Computed properties of PtNi4 (Immm)

The starting structure is that of Ni (Fm-3m), with 1/5 of the Ni replaced by Pt in one ordered arrangement.

Method
VASP relaxed the cell in r2SCAN, with PBE PAW potentials (Ni, Pt), a 450 eV cutoff, Gaussian smearing of 0.1 eV. A copy was also relaxed with PBEsol (VASP) and the machine-learned potential MACE-MPA-0.

Computing times, on virtual CPUs of a shared Intel Xeon server
Method | k-points | One run
r2SCAN (VASP) | 13×13×13 | not given
PBEsol (VASP) | 13×13×13 | not given
MACE-MPA-0 | n/a | under 1 s on 1 CPU
PBEsol+DMFT (w2dynamics) | 14×14×14 | 18 min on 8 CPUs
One run is the wall time to compute the 5-atom cell from scratch, at fixed geometry with those k-points, plus any analysis of its bands, orbitals and charges, which differs between methods. DMFT's k-points and times are for primitive cells, which can have fewer atoms, and one run covers its bands and all the iterations of its loop.

r2SCAN tends to overstate a metal's moments. The density of states is a broadened average over interpolated bands, and can be 20% or more from the value at the Fermi level itself. Bulk PtNi4 was computed with parallel spins. At its relaxed geometry under PBEsol, the lower of two antiparallel starts ends about 25 meV per magnetic atom higher, and no other order was tried.

Structure
The crystal is orthorhombic (Immm). Its primitive cell in JSON:
{"lattice_angstrom": [[-2.5985, 0.0, 0.0], [0.0, 3.5068, 0.0], [1.2993, -1.7534, -6.3947]], "species": ["Ni", "Ni", "Ni", "Ni", "Pt"], "fractional": [[0.3917, 0.3917, 0.7834], [0.7971, 0.7971, 0.5942], [0.2029, 0.2029, 0.4058], [0.6083, 0.6083, 0.2166], [0.0, 0.0, 0.0]]}

Properties
Property | r2SCAN | PBEsol | MACE-MPA-0
Formation energy (eV/atom) | −0.041 | −0.023 | −0.027
Spin moment per atom (μB) | 0.67 | 0.58 | n/a
Volume per atom (Å³) | 11.65 | 11.44 | 12.00
Bulk modulus (GPa) | n/a | n/a | 216
Density of states at E_F (states/eV per atom) | 1.21 | 1.58 | n/a

It has no band gap in r2SCAN, and the states at the Fermi level are mainly Ni d. Dynamical mean-field theory (PBEsol+DMFT in w2dynamics; U = 8.5 eV and J = 0.93 eV on Ni d) describes the paramagnet at 600 K. Such results depend on U and J. The paramagnet is a Fermi liquid. It has a mass enhancement of 2.1 and no large unscreened d moment.

Stability
At 0 K, MACE-MPA-0 finds no imaginary vibration in a supercell of 80 atoms.